Relaxed structures: Ba2Pd6SiAs

One point defect at a time was put into Ba2Pd6SiAs: Pd vacancy; Si-on-Pd antisite; Ba vacancy. The perfect cell has 30 atoms. Its lattice was held, and the atoms relaxed.

Ba2Pd6SiAs (R-3m), relaxed in PBEsol:
{"group": "R-3m", "cell": {"a": 6.655, "c": 16.226}, "sites": [["As", "3b", 0, 0, 0.5], ["Ba", "6c", 0, 0, 0.2851], ["Pd", "18h", 0.0614, 0.5307, 0.779], ["Si", "3a", 0, 0, 0]]}

A neutral Pd vacancy in Ba2Pd6SiAs (R-3m), 30-atom cell, relaxed in PBEsol:
29
Lattice="3.3276 5.7635 0 3.3276 -5.7635 0 0 0 -16.2263" pbc="T T T"
Si 6.64 0.008 -16.219
Ba 3.326 1.922 -15.461
Pd 3.276 -4.168 -14.408
Pd 1.309 -0.756 -14.37
Pd 5.248 -0.753 -14.408
As 3.272 -1.889 -13.495
Pd 1.929 2.728 -12.723
Pd 3.291 0.374 -12.593
Pd 4.649 2.726 -12.593
Ba 6.611 0.025 -11.59
Si 3.176 2.009 -10.844
Ba 3.305 -1.908 -9.978
Pd 1.943 1.156 -9.046
Pd 3.298 3.503 -9.046
As 6.638 0.01 -8.09
Pd 3.45 -3.524 -7.164
Pd 2.001 -1.155 -7.243
Pd 4.777 -1.226 -7.164
Ba 3.52 1.81 -6.363
Si 3.332 -1.923 -5.391
Ba 0.067 -0.039 -4.61
Pd 1.991 -2.72 -3.579
Pd 4.7 -2.713 -3.588
Pd 3.351 -0.364 -3.579
As 3.337 1.915 -2.755
Pd 1.375 0.779 -1.805
Pd 5.307 0.778 -1.829
Pd 3.34 4.183 -1.805
Ba 3.336 -1.926 -0.771

A neutral Pd vacancy in Ba2Pd6SiAs (R-3m), 30-atom cell, relaxed in r2SCAN:
29
Lattice="3.3559 5.8126 0 3.3559 -5.8126 0 0 0 -16.4149" pbc="T T T"
Si 6.696 0.009 -16.406
Ba 3.354 1.938 -15.631
Pd 3.3 -4.199 -14.595
Pd 1.313 -0.758 -14.553
Pd 5.287 -0.758 -14.595
As 3.29 -1.899 -13.655
Pd 1.932 2.76 -12.865
Pd 3.306 0.383 -12.724
Pd 4.677 2.758 -12.724
Ba 6.647 0.038 -11.729
Si 3.18 2.039 -10.983
Ba 3.312 -1.912 -10.086
Pd 1.941 1.179 -9.18
Pd 3.305 3.542 -9.18
As 0.008 -0.005 -8.156
Pd 2.034 -1.174 -7.299
Pd 3.489 -3.558 -7.232
Pd 4.826 -1.242 -7.232
Ba 3.56 1.82 -6.461
Si 3.382 -1.953 -5.45
Ba 0.081 -0.047 -4.646
Pd 2.018 -2.751 -3.641
Pd 4.751 -2.743 -3.642
Pd 3.392 -0.372 -3.641
As 3.375 1.926 -2.79
Pd 1.396 0.782 -1.805
Pd 5.36 0.781 -1.836
Pd 3.377 4.213 -1.805
Ba 3.365 -1.943 -0.792

A neutral Si-on-Pd antisite in Ba2Pd6SiAs (R-3m), 30-atom cell, relaxed in PBEsol:
30
Lattice="3.3276 5.7635 0 3.3276 -5.7635 0 0 0 -16.2263" pbc="T T T"
Ba 3.34 1.914 -15.425
Pd 3.356 -4.207 -14.421
Pd 1.387 -0.801 -14.434
Pd 5.322 -0.803 -14.421
As 3.356 -1.937 -13.527
Pd 3.361 0.323 -12.636
Pd 2 2.688 -12.639
Pd 4.728 2.691 -12.636
Ba 0.042 -0.024 -11.63
Si 3.398 1.881 -10.822
Ba 3.475 -2.006 -10.049
Pd 2.161 1.015 -8.911
Pd 3.53 3.384 -8.911
Si 4.594 1.19 -8.826
As 0.042 -0.024 -8.289
Pd 3.046 -3.54 -7.315
Pd 4.589 -0.868 -7.315
Pd 1.926 -1.112 -7.156
Ba 3.116 2.044 -6.01
Si 3.345 -1.931 -5.448
Ba 6.58 0.043 -4.668
Pd 1.944 -2.689 -3.61
Pd 4.658 -2.689 -3.566
Pd 3.301 -0.339 -3.61
As 3.319 1.926 -2.659
Pd 1.336 0.789 -1.849
Pd 5.289 0.789 -1.832
Pd 3.312 4.212 -1.849
Ba 3.313 -1.913 -0.802
Si 0.006 -0.004 -0.016

A neutral Si-on-Pd antisite in Ba2Pd6SiAs (R-3m), 30-atom cell, relaxed in r2SCAN:
30
Lattice="3.3559 5.8126 0 3.3559 -5.8126 0 0 0 -16.4149" pbc="T T T"
Ba 3.383 1.922 -15.607
Pd 3.409 -4.257 -14.608
Pd 1.425 -0.823 -14.635
Pd 5.392 -0.824 -14.608
As 3.412 -1.97 -13.675
Pd 3.424 0.307 -12.784
Pd 2.046 2.694 -12.79
Pd 4.802 2.694 -12.784
Ba 0.114 -0.066 -11.787
Si 3.455 1.88 -10.982
Ba 3.673 -2.121 -10.028
Pd 2.272 0.861 -9.117
Pd 3.746 3.414 -9.117
Si 4.663 1.183 -9.042
As 0.027 -0.015 -8.385
Pd 2.754 -3.677 -7.209
Pd 1.932 -1.115 -7.22
Pd 4.561 -0.547 -7.209
Ba 2.984 2.152 -6.198
Si 3.335 -1.925 -5.512
Ba 6.613 0.057 -4.677
Pd 1.939 -2.705 -3.672
Pd 3.312 -0.327 -3.672
Pd 4.667 -2.694 -3.615
As 3.324 1.956 -2.73
Pd 1.334 0.808 -1.847
Pd 5.31 0.81 -1.819
Pd 3.323 4.253 -1.847
Ba 3.328 -1.922 -0.822
Si 0.009 -0.005 -0.017

A neutral Ba vacancy in Ba2Pd6SiAs (R-3m), 30-atom cell, relaxed in PBEsol:
29
Lattice="3.3276 5.7635 0 3.3276 -5.7635 0 0 0 -16.2263" pbc="T T T"
Si 6.65 -0.002 -16.063
Ba 3.322 1.919 -15.47
Pd 2.912 -4.261 -14.213
Pd 5.552 -1.11 -14.213
Pd 1.503 -0.399 -14.213
As 3.322 -1.923 -13.528
Pd 3.774 0.405 -12.699
Pd 1.784 2.285 -12.699
Pd 4.408 3.068 -12.699
Si 3.322 1.919 -10.912
Ba 3.322 -1.923 -10.191
Pd 4.663 1.116 -9.081
Pd 1.956 1.159 -9.081
Pd 3.347 3.482 -9.081
As 6.65 -0.002 -8.209
Pd 3.303 -3.495 -7.278
Pd 4.692 -1.154 -7.278
Pd 1.971 -1.121 -7.278
Ba 3.322 1.919 -6.279
Si 3.322 -1.923 -5.434
Ba 6.65 -0.002 -4.611
Pd 1.962 -2.696 -3.575
Pd 4.672 -2.715 -3.575
Pd 3.333 -0.358 -3.575
As 3.322 1.919 -2.704
Pd 1.356 0.769 -1.737
Pd 5.302 0.792 -1.737
Pd 3.309 4.197 -1.737
Ba 3.322 -1.923 -0.717
